Relaxed structures: SrSc2O4

In SrSc2O4, one Sc atom in 8 was replaced by Cd, Sn or Hg. All runs used one cell of 28 atoms, in which the atoms and the lattice relaxed.

SrSc2O4 (Fd-3m), relaxed in vdW-DF3-opt2 (Quantum ESPRESSO):
{"group": "Fd-3m", "origin": 2, "cell": {"a": 9.251}, "sites": [["O", "32e", 0.0199, 0.0199, 0.2301], ["Sc", "16c", 0, 0, 0], ["Sr", "8b", 0.125, 0.125, 0.625]]}

SrSc2O4 (Fd-3m), relaxed in r2SCAN+rVV10 (our DFT code):
{"group": "Fd-3m", "origin": 2, "cell": {"a": 9.232}, "sites": [["O", "32e", 0.02, 0.02, 0.23], ["Sc", "16c", 0, 0, 0], ["Sr", "8b", 0.125, 0.125, 0.625]]}

SrSc2O4 (Fd-3m), relaxed in r2SCANh (our DFT code):
{"group": "Fd-3m", "origin": 2, "cell": {"a": 9.24}, "sites": [["O", "32e", 0.0201, 0.0201, 0.7299], ["Sc", "16d", 0, 0, 0.5], ["Sr", "8a", 0.125, 0.125, 0.125]]}

SrSc2O4 (Fd-3m), relaxed in HSE06 (our DFT code):
{"group": "Fd-3m", "origin": 2, "cell": {"a": 9.243}, "sites": [["O", "32e", 0.02, 0.02, 0.73], ["Sc", "16d", 0, 0, 0.5], ["Sr", "8a", 0.125, 0.125, 0.125]]}

Cd substituting for Sc in SrSc2O4 (Fd-3m), 1 in 8, spin-polarized, relaxed in r2SCAN (our DFT code):
{"group": "P2/m", "cell": {"a": 6.609, "b": 6.536, "c": 9.332, "beta": 91.27}, "sites": [["Cd", "1d", 0.5, 0, 0], ["O", "2m", 0.0332, 0, 0.2308], ["O", "2m", 0.4472, 0, 0.2416], ["O", "2n", 0.0321, 0.5, 0.2737], ["O", "2n", 0.453, 0.5, 0.2721], ["O", "4o", 0.2326, 0.2209, 0.0265], ["O", "4o", 0.249, 0.2908, 0.4811], ["Sc", "1a", 0, 0, 0], ["Sc", "1f", 0, 0.5, 0.5], ["Sc", "1h", 0.5, 0.5, 0.5], ["Sc", "4o", 0.2408, 0.2518, 0.2528], ["Sr", "2m", 0.2505, 0, 0.6253], ["Sr", "2n", 0.2587, 0.5, 0.8724]]}

Cd substituting for Sc in SrSc2O4 (Fd-3m), 1 in 8, spin-polarized, relaxed in PBEsol (our DFT code):
{"group": "P2/m", "cell": {"a": 6.571, "b": 6.5, "c": 9.284, "beta": 91.24}, "sites": [["Cd", "1d", 0.5, 0, 0], ["O", "2m", 0.0328, 0, 0.2309], ["O", "2m", 0.4474, 0, 0.2421], ["O", "2n", 0.0318, 0.5, 0.2736], ["O", "2n", 0.4535, 0.5, 0.272], ["O", "4o", 0.2327, 0.2214, 0.0262], ["O", "4o", 0.249, 0.2906, 0.4812], ["Sc", "1a", 0, 0, 0], ["Sc", "1f", 0, 0.5, 0.5], ["Sc", "1h", 0.5, 0.5, 0.5], ["Sc", "4o", 0.241, 0.2517, 0.2529], ["Sr", "2m", 0.2507, 0, 0.6254], ["Sr", "2n", 0.2587, 0.5, 0.8723]]}

Cd substituting for Sc in SrSc2O4 (Fd-3m), 1 in 8, spin-polarized, relaxed in r2SCAN+rVV10 (our DFT code):
{"group": "P2/m", "cell": {"a": 6.587, "b": 6.514, "c": 9.315, "beta": 91.3}, "sites": [["Cd", "1d", 0.5, 0, 0], ["O", "2m", 0.0329, 0, 0.2305], ["O", "2m", 0.4475, 0, 0.2417], ["O", "2n", 0.0316, 0.5, 0.2737], ["O", "2n", 0.4531, 0.5, 0.2722], ["O", "4o", 0.2331, 0.2211, 0.0264], ["O", "4o", 0.249, 0.2905, 0.4811], ["Sc", "1a", 0, 0, 0], ["Sc", "1f", 0, 0.5, 0.5], ["Sc", "1h", 0.5, 0.5, 0.5], ["Sc", "4o", 0.2408, 0.2517, 0.2528], ["Sr", "2m", 0.2503, 0, 0.6255], ["Sr", "2n", 0.2594, 0.5, 0.8723]]}

Cd substituting for Sc in SrSc2O4 (Fd-3m), 1 in 8, spin-polarized, relaxed in r2SCANh (our DFT code):
{"group": "P2/m", "cell": {"a": 6.596, "b": 6.526, "c": 9.313, "beta": 91.24}, "sites": [["Cd", "1d", 0.5, 0, 0], ["O", "2m", 0.0336, 0, 0.2307], ["O", "2m", 0.4474, 0, 0.2417], ["O", "2n", 0.0325, 0.5, 0.2737], ["O", "2n", 0.4531, 0.5, 0.272], ["O", "4o", 0.2329, 0.2206, 0.0262], ["O", "4o", 0.249, 0.2909, 0.4811], ["Sc", "1a", 0, 0, 0], ["Sc", "1f", 0, 0.5, 0.5], ["Sc", "1h", 0.5, 0.5, 0.5], ["Sc", "4o", 0.2412, 0.2516, 0.2529], ["Sr", "2m", 0.2503, 0, 0.6252], ["Sr", "2n", 0.2584, 0.5, 0.8723]]}

Cd substituting for Sc in SrSc2O4 (Fd-3m), 1 in 8, spin-polarized, relaxed in HSE06 (our DFT code):
{"group": "P2/m", "cell": {"a": 6.602, "b": 6.535, "c": 9.309, "beta": 91.17}, "sites": [["Cd", "1d", 0.5, 0, 0], ["O", "2m", 0.0339, 0, 0.2312], ["O", "2m", 0.4478, 0, 0.2419], ["O", "2n", 0.0329, 0.5, 0.2737], ["O", "2n", 0.4534, 0.5, 0.2716], ["O", "4o", 0.2318, 0.221, 0.026], ["O", "4o", 0.2491, 0.2909, 0.4813], ["Sc", "1a", 0, 0, 0], ["Sc", "1f", 0, 0.5, 0.5], ["Sc", "1h", 0.5, 0.5, 0.5], ["Sc", "4o", 0.2413, 0.2517, 0.253], ["Sr", "2m", 0.2503, 0, 0.6249], ["Sr", "2n", 0.2573, 0.5, 0.8722]]}

Sn substituting for Sc in SrSc2O4 (Fd-3m), 1 in 8, relaxed in r2SCAN (our DFT code):
{"group": "P2/m", "cell": {"a": 6.615, "b": 6.545, "c": 9.322, "beta": 90.87}, "sites": [["O", "2m", 0.0361, 0, 0.2298], ["O", "2m", 0.4507, 0, 0.2402], ["O", "2n", 0.0351, 0.5, 0.2737], ["O", "2n", 0.4546, 0.5, 0.2712], ["O", "4o", 0.2422, 0.215, 0.0226], ["O", "4o", 0.2493, 0.2913, 0.4811], ["Sc", "1a", 0, 0, 0], ["Sc", "1f", 0, 0.5, 0.5], ["Sc", "1h", 0.5, 0.5, 0.5], ["Sc", "4o", 0.2438, 0.2512, 0.2538], ["Sn", "1d", 0.5, 0, 0], ["Sr", "2m", 0.2498, 0, 0.6244], ["Sr", "2n", 0.2545, 0.5, 0.8715]]}

Sn substituting for Sc in SrSc2O4 (Fd-3m), 1 in 8, relaxed in PBEsol (our DFT code):
{"group": "P2/m", "cell": {"a": 6.582, "b": 6.51, "c": 9.276, "beta": 90.9}, "sites": [["O", "2m", 0.0355, 0, 0.23], ["O", "2m", 0.4505, 0, 0.2417], ["O", "2n", 0.0346, 0.5, 0.2738], ["O", "2n", 0.4546, 0.5, 0.2712], ["O", "4o", 0.2409, 0.2164, 0.0227], ["O", "4o", 0.2492, 0.2911, 0.4813], ["Sc", "1a", 0, 0, 0], ["Sc", "1f", 0, 0.5, 0.5], ["Sc", "1h", 0.5, 0.5, 0.5], ["Sc", "4o", 0.2434, 0.2513, 0.2541], ["Sn", "1d", 0.5, 0, 0], ["Sr", "2m", 0.2496, 0, 0.6241], ["Sr", "2n", 0.2546, 0.5, 0.871]]}

Sn substituting for Sc in SrSc2O4 (Fd-3m), 1 in 8, relaxed in vdW-DF3-opt2 (Quantum ESPRESSO):
{"group": "P2/m", "cell": {"a": 6.62, "b": 6.542, "c": 9.324, "beta": 91.05}, "sites": [["O", "2m", 0.0349, 0, 0.23], ["O", "2m", 0.4494, 0, 0.2431], ["O", "2n", 0.0341, 0.5, 0.2737], ["O", "2n", 0.4541, 0.5, 0.2713], ["O", "4o", 0.2394, 0.2172, 0.0233], ["O", "4o", 0.2489, 0.2913, 0.4815], ["Sc", "1a", 0, 0, 0], ["Sc", "1f", 0, 0.5, 0.5], ["Sc", "1h", 0.5, 0.5, 0.5], ["Sc", "4o", 0.2428, 0.2513, 0.2543], ["Sn", "1d", 0.5, 0, 0], ["Sr", "2m", 0.2493, 0, 0.624], ["Sr", "2n", 0.2555, 0.5, 0.8709]]}

Sn substituting for Sc in SrSc2O4 (Fd-3m), 1 in 8, relaxed in r2SCAN+rVV10 (our DFT code):
{"group": "P2/m", "cell": {"a": 6.599, "b": 6.526, "c": 9.294, "beta": 90.91}, "sites": [["O", "2m", 0.0363, 0, 0.2298], ["O", "2m", 0.4512, 0, 0.2401], ["O", "2n", 0.035, 0.5, 0.2735], ["O", "2n", 0.4546, 0.5, 0.2712], ["O", "4o", 0.2425, 0.215, 0.0224], ["O", "4o", 0.2491, 0.2912, 0.4813], ["Sc", "1a", 0, 0, 0], ["Sc", "1f", 0, 0.5, 0.5], ["Sc", "1h", 0.5, 0.5, 0.5], ["Sc", "4o", 0.2438, 0.2512, 0.2537], ["Sn", "1d", 0.5, 0, 0], ["Sr", "2m", 0.2492, 0, 0.6245], ["Sr", "2n", 0.2549, 0.5, 0.8713]]}

Sn substituting for Sc in SrSc2O4 (Fd-3m), 1 in 8, relaxed in HSE06 (our DFT code):
{"group": "P2/m", "cell": {"a": 6.602, "b": 6.538, "c": 9.308, "beta": 90.78}, "sites": [["O", "2m", 0.0363, 0, 0.2301], ["O", "2m", 0.451, 0, 0.2405], ["O", "2n", 0.0355, 0.5, 0.2737], ["O", "2n", 0.4552, 0.5, 0.2711], ["O", "4o", 0.2422, 0.2147, 0.0223], ["O", "4o", 0.2493, 0.2912, 0.4811], ["Sc", "1a", 0, 0, 0], ["Sc", "1f", 0, 0.5, 0.5], ["Sc", "1h", 0.5, 0.5, 0.5], ["Sc", "4o", 0.2441, 0.2511, 0.2538], ["Sn", "1d", 0.5, 0, 0], ["Sr", "2m", 0.25, 0, 0.6241], ["Sr", "2n", 0.2534, 0.5, 0.8718]]}

Hg substituting for Sc in SrSc2O4 (Fd-3m), 1 in 8, spin-polarized, relaxed in r2SCAN (our DFT code):
{"group": "P2/m", "cell": {"a": 6.539, "b": 6.502, "c": 9.543, "beta": 92.06}, "sites": [["Hg", "1d", 0.5, 0, 0], ["O", "2m", 0.0217, 0, 0.2214], ["O", "2m", 0.4326, 0, 0.2686], ["O", "2n", 0.0254, 0.5, 0.2744], ["O", "2n", 0.453, 0.5, 0.2764], ["O", "4o", 0.2456, 0.2188, 0.029], ["O", "4o", 0.2457, 0.2913, 0.4801], ["Sc", "1a", 0, 0, 0], ["Sc", "1f", 0, 0.5, 0.5], ["Sc", "1h", 0.5, 0.5, 0.5], ["Sc", "4o", 0.2409, 0.2485, 0.2602], ["Sr", "2m", 0.2499, 0, 0.6215], ["Sr", "2n", 0.2673, 0.5, 0.8715]]}

Hg substituting for Sc in SrSc2O4 (Fd-3m), 1 in 8, spin-polarized, relaxed in PBEsol (our DFT code):
{"group": "P2/m", "cell": {"a": 6.509, "b": 6.472, "c": 9.472, "beta": 91.96}, "sites": [["Hg", "1d", 0.5, 0, 0], ["O", "2m", 0.0223, 0, 0.2221], ["O", "2m", 0.4334, 0, 0.269], ["O", "2n", 0.0257, 0.5, 0.2742], ["O", "2n", 0.4532, 0.5, 0.2758], ["O", "4o", 0.2453, 0.2192, 0.0284], ["O", "4o", 0.246, 0.2913, 0.4804], ["Sc", "1a", 0, 0, 0], ["Sc", "1f", 0, 0.5, 0.5], ["Sc", "1h", 0.5, 0.5, 0.5], ["Sc", "4o", 0.2411, 0.2485, 0.26], ["Sr", "2m", 0.2498, 0, 0.6214], ["Sr", "2n", 0.2666, 0.5, 0.8714]]}

Hg substituting for Sc in SrSc2O4 (Fd-3m), 1 in 8, spin-polarized, relaxed in r2SCAN+rVV10 (our DFT code):
{"group": "P2/m", "cell": {"a": 6.516, "b": 6.478, "c": 9.528, "beta": 92.1}, "sites": [["Hg", "1d", 0.5, 0, 0], ["O", "2m", 0.0215, 0, 0.2212], ["O", "2m", 0.4336, 0, 0.2676], ["O", "2n", 0.0248, 0.5, 0.2745], ["O", "2n", 0.4532, 0.5, 0.2766], ["O", "4o", 0.2456, 0.2195, 0.0292], ["O", "4o", 0.2457, 0.2908, 0.4799], ["Sc", "1a", 0, 0, 0], ["Sc", "1f", 0, 0.5, 0.5], ["Sc", "1h", 0.5, 0.5, 0.5], ["Sc", "4o", 0.2407, 0.2486, 0.26], ["Sr", "2m", 0.2493, 0, 0.6217], ["Sr", "2n", 0.268, 0.5, 0.8716]]}

Hg substituting for Sc in SrSc2O4 (Fd-3m), 1 in 8, spin-polarized, relaxed in r2SCANh (our DFT code):
{"group": "P2/m", "cell": {"a": 6.523, "b": 6.49, "c": 9.525, "beta": 91.99}, "sites": [["Hg", "1d", 0.5, 0, 0], ["O", "2m", 0.0221, 0, 0.2213], ["O", "2m", 0.4332, 0, 0.2682], ["O", "2n", 0.0259, 0.5, 0.2743], ["O", "2n", 0.4534, 0.5, 0.2763], ["O", "4o", 0.2457, 0.2914, 0.4799], ["O", "4o", 0.2464, 0.2182, 0.0288], ["Sc", "1a", 0, 0, 0], ["Sc", "1f", 0, 0.5, 0.5], ["Sc", "1h", 0.5, 0.5, 0.5], ["Sc", "4o", 0.2412, 0.2485, 0.26], ["Sr", "2m", 0.2498, 0, 0.6213], ["Sr", "2n", 0.2666, 0.5, 0.8717]]}

Hg substituting for Sc in SrSc2O4 (Fd-3m), 1 in 8, spin-polarized, relaxed in HSE06 (our DFT code):
{"group": "P2/m", "cell": {"a": 6.529, "b": 6.5, "c": 9.514, "beta": 91.84}, "sites": [["Hg", "1d", 0.5, 0, 0], ["O", "2m", 0.0227, 0, 0.2218], ["O", "2m", 0.4331, 0, 0.2694], ["O", "2n", 0.027, 0.5, 0.274], ["O", "2n", 0.454, 0.5, 0.2759], ["O", "4o", 0.2457, 0.2917, 0.4803], ["O", "4o", 0.2469, 0.2174, 0.0279], ["Sc", "1a", 0, 0, 0], ["Sc", "1f", 0, 0.5, 0.5], ["Sc", "1h", 0.5, 0.5, 0.5], ["Sc", "4o", 0.2419, 0.2483, 0.2602], ["Sr", "2m", 0.2503, 0, 0.621], ["Sr", "2n", 0.2649, 0.5, 0.8714]]}
